Sr2PbS4 (P21/m)

This crystal was derived from Sr2GeS4 (P21/m) by replacing Ge by Pb.

How was it computed?
We optimised the atoms and lattice with plane-wave r2SCAN in our DFT code, keeping the symmetry. For comparison we relaxed it with the hybrid HSE06 (our DFT code) and PBEsol (our DFT code).

Computing times, on virtual CPUs of a shared AMD EPYC server
Method | k-points | One run
r2SCAN (our DFT code) | 4×4×4 | 1.9 min on 1 CPU
PBEsol (our DFT code) | 4×4×4 | 77 s on 1 CPU
r2SCAN+rVV10 (our DFT code) | 4×4×4 | 65 s on 1 CPU
TM (VASP) | 4×4×4 | not given
DD-PBE0 (VASP) | 3×2×2 | not given
HSE06 (our DFT code) | 3×3×3 | 64 s on 2 CPUs
One run is the wall time to compute the 14-atom cell from scratch, at fixed geometry with those k-points, plus any analysis of its bands, orbitals and charges, which differs between methods. One run of DD-PBE0 (VASP) leaves out the run for its permittivity. Semilocal runs correct the energies, forces and stresses of HSE06 (our DFT code) for a coarse k-mesh, and a single run's time leaves them out.

A machine-learned potential finds that this structure, once disturbed, distorts and gains at least 30 meV per atom. Spin-orbit coupling is left out of the properties listed below, though the crystal holds Pb. The formation energy's elemental references include the S8 molecule. The HSE06 k-mesh is coarse, which can put its gap about 0.05 eV off.

Where are the atoms?
The crystal is monoclinic (P21/m). Its primitive cell in extended XYZ format, in Å:
14
Lattice="7.1101 0 0.101 0 7.0134 0 -2.583 0 7.8355" pbc="T T T"
S 2.941 5.26 3.106
S 1.586 1.753 4.83
S 1.581 5.26 7.034
S 2.946 1.753 0.902
S -1.923 3.582 5.849
S 6.45 3.432 2.088
S 6.45 0.075 2.088
S -1.923 6.938 5.849
Pb 4.838 5.26 1.561
Pb -0.311 1.753 6.376
Sr 1.394 5.26 0.477
Sr 3.133 1.753 7.46
Sr 0.252 5.26 4.381
Sr 4.275 1.753 3.555

What does the calculation predict?
Property | r2SCAN | HSE06 | PBEsol
Band gap (eV) | 1.42 | 2.13 | 0.95
Formation energy (eV/atom) | −1.418 | −1.291 | −1.201
Volume per atom (Å³) | 28.04 | 28.21 | 26.75
Harmonic-mean electron mass (m_e) | 0.479 | 0.469 | 0.338
Harmonic-mean hole mass (m_e) | 0.61 | 0.66 | 0.45

In r2SCAN the gap is direct; the valence edge is mainly S p; the conduction edge is mainly S p and Pb s.

What is known of its stability?
At 0 K, r2SCAN finds it unstable, with imaginary vibration at the zone centre (down to 80i cm⁻¹).